Crystal record: Ni4BC (P-6m2)

Ni4BC was derived from Pt2B (P63/mmc) by replacing Pt by Ni, then making a 1 + 1 superlattice of B and C (0001) planes.

We optimised the atoms and lattice with plane-wave r2SCAN in our DFT code, keeping the symmetry. We then ran the hybrid HSE06 (our DFT code) and RPA@r2SCAN (VASP) on the result. For comparison we relaxed it with PBEsol (our DFT code).

Computing times, on virtual CPUs of a shared AMD EPYC server
Method | k-points | One run
r2SCAN (our DFT code) | 18×18×4 | 71 s on 1 CPU
r2SCAN (VASP) | 18×18×4 | not given
PBEsol (our DFT code) | 18×18×4 | 44 s on 1 CPU
v2-sregTM (VASP) | 18×18×4 | not given
r2SCAN (our DFT code, second run) | 18×18×4 | 88 s on 1 CPU
HSE06 (our DFT code) | 17×17×4 | 2 min on 8 CPUs
HSEsol (our DFT code) | 17×17×4 | 94 s on 8 CPUs
RPA@r2SCAN (VASP) | n/a | not given
One run is the wall time to compute the 6-atom cell from scratch, at fixed geometry with those k-points, plus any analysis of its bands, orbitals and charges, which differs between methods. The RPA's time for a cell covers about twenty starts of its program, on the primitive cell and several k-meshes, which count as one run.

The properties listed below are for a state with no moment on Ni. The formation energy's elemental references include diamond-cubic C. The RPA's numerical error is about 5 meV per atom in a crystal with a clear gap and 15 in one without, or at times three times that, so it doesn't resolve smaller differences. Its formation energies count from magnetic elements whose own energies can be 0.1 to 0.2 eV per atom off. HSE06 tends to make a metal's bands too wide and its moments too large, so a GGA is often nearer to measurement. The density of states is a broadened average over interpolated bands, and can be 20% or more from the value at the Fermi level itself.

The crystal is hexagonal (P-6m2). Its primitive cell in fractional coordinates:
a, b, c = 2.639, 2.639, 9.074 Å; α, β, γ = 90°, 90°, 120°
C 0.6667 0.3333 0.25
B 0.3333 0.6667 0.75
Ni 0.6667 0.3333 0.6083
Ni 0.3333 0.6667 0.3793
Ni 0.3333 0.6667 0.1207
Ni 0.6667 0.3333 0.8917

Formation energy (eV/atom): r2SCAN gives 0.096, PBEsol gives 0.043, RPA@r2SCAN gives 0.176
Volume per atom (Å³): r2SCAN gives 9.12, PBEsol gives 9.00
Density of states within 0.4 eV of E_F (states/eV per atom): r2SCAN gives 0.48, HSE06 gives 0.33, PBEsol gives 0.51

It has no band gap in r2SCAN, and the states at the Fermi level are mainly Ni d. It has none in HSE06 or HSEsol either.

At 0 K, the machine-learned potential SevenNet-0 finds no imaginary vibration at the zone centre. In r2SCAN it is unstable against its elements.